Relaxed structures: Co4Rh

In Co4Rh, every Co atom was replaced by Ni, Cu, Ru or Pt. Each began in the structure of Co4Rh, and the atoms and the lattice relaxed within its symmetry.

Co4Rh (I4/m), spin-polarized, relaxed in optPBE-vdW (VASP):
{"group": "I4/m", "cell": {"a": 5.716, "c": 3.608}, "sites": [["Co", "8h", 0.0963, 0.6942, 0.5], ["Rh", "2a", 0, 0, 0]]}

Ni4Rh (I4/m), spin-polarized, relaxed in optPBE-vdW (VASP):
{"group": "I4/m", "cell": {"a": 5.714, "c": 3.604}, "sites": [["Ni", "8h", 0.0985, 0.6965, 0.5], ["Rh", "2a", 0, 0, 0]]}

Cu4Rh (I4/m), relaxed in optPBE-vdW (VASP):
{"group": "I4/m", "cell": {"a": 5.812, "c": 3.747}, "sites": [["Cu", "8h", 0.0967, 0.6983, 0.5], ["Rh", "2a", 0, 0, 0]]}

Ru4Rh (I4/m), relaxed in r2SCAN (VASP):
{"group": "I4/m", "cell": {"a": 5.996, "c": 3.793}, "sites": [["Rh", "2a", 0, 0, 0], ["Ru", "8h", 0.0955, 0.6975, 0.5]]}

Ru4Rh (I4/m), relaxed in PBEsol (VASP):
{"group": "I4/m", "cell": {"a": 5.96, "c": 3.771}, "sites": [["Rh", "2a", 0, 0, 0], ["Ru", "8h", 0.0961, 0.6977, 0.5]]}

Ru4Rh (I4/m), relaxed in optPBE-vdW (VASP):
{"group": "I4/m", "cell": {"a": 6.048, "c": 3.826}, "sites": [["Rh", "2a", 0, 0, 0], ["Ru", "8h", 0.0957, 0.6975, 0.5]]}

Pt4Rh (I4/m), relaxed in optPBE-vdW (VASP):
{"group": "I4/m", "cell": {"a": 6.266, "c": 3.958}, "sites": [["Pt", "8h", 0.1006, 0.7018, 0.5], ["Rh", "2a", 0, 0, 0]]}

Pt4Rh (I4/m), held on the lattice of Co4Rh, relaxed in r2SCAN (VASP):
{"group": "I4/m", "cell": {"a": 5.709, "c": 3.577}, "sites": [["Pt", "8h", 0.1006, 0.7014, 0.5], ["Rh", "2a", 0, 0, 0]]}

Pt4Rh (I4/m), held on the lattice of Co4Rh, relaxed in PBEsol (VASP):
{"group": "I4/m", "cell": {"a": 5.617, "c": 3.548}, "sites": [["Pt", "8h", 0.1007, 0.7014, 0.5], ["Rh", "2a", 0, 0, 0]]}

Pt4Rh (I4/m), held on the lattice of Co4Rh, relaxed in optPBE-vdW (VASP):
{"group": "I4/m", "cell": {"a": 5.716, "c": 3.608}, "sites": [["Pt", "8h", 0.1007, 0.7014, 0.5], ["Rh", "2a", 0, 0, 0]]}
